Relaxed structures: CaPbSn2O6

In CaPbSn2O6 at 8 GPa, every Pb atom was replaced by Fe or Ba. Each began in the structure of CaPbSn2O6, and the atoms and the lattice relaxed at 8 GPa within its symmetry.

CaFeSn2O6 (Amm2), at 8 GPa, spin-polarized, relaxed in PBE (VASP):
{"group": "Amm2", "cell": {"a": 3.97, "b": 8.006, "c": 7.697}, "sites": [["Ca", "2a", 0, 0, 0.9805], ["Fe", "2a", 0, 0, 0.578], ["O", "2b", 0.5, 0, 0.3453], ["O", "2b", 0.5, 0, 0.6828], ["O", "4d", 0, 0.2148, 0.7365], ["O", "4e", 0.5, 0.1674, 0.0063], ["Sn", "4e", 0.5, 0.2399, 0.2599]]}

CaBaSn2O6 (Amm2), at 8 GPa, relaxed in PBE (VASP):
{"group": "Amm2", "cell": {"a": 4.095, "b": 8.003, "c": 8.153}, "sites": [["Ba", "2a", 0, 0, 0.5108], ["Ca", "2a", 0, 0, 0.9709], ["O", "2b", 0.5, 0, 0.3061], ["O", "2b", 0.5, 0, 0.7263], ["O", "4d", 0, 0.2362, 0.7722], ["O", "4e", 0.5, 0.1957, 0.0099], ["Sn", "4e", 0.5, 0.2466, 0.2569]]}
